Relaxed structures: LiPrO2

Films of LiPrO2 with (010) faces were cut to different thicknesses. Each has the bulk's composition, and bare surfaces. The in-plane lattice was held at the bulk's, and all atoms relaxed.

The (010) surface of LiPrO2 (P21/c), 6.0 Å film, spin-polarized, relaxed in PBEsol:
16
Lattice="5.6708 -0.0001 0 -1.3207 5.587 0 0 0 18.1086" pbc="T T F"
Pr 0.708 1.637 6.631
Li 1.776 4.92 6.801
O 4.636 0.381 6.939
Li 3.872 4.247 7.329
O 2.222 3.164 7.541
O -0.528 2.997 7.716
O 1.857 0.25 7.89
Pr 3.576 1.616 8.713
Pr 0.774 3.971 9.396
O 2.493 5.337 10.219
O 4.878 2.59 10.393
O 2.128 2.423 10.568
Li 0.478 1.339 10.78
O -0.286 5.205 11.17
Li 2.574 0.667 11.308
Pr 3.642 3.95 11.478
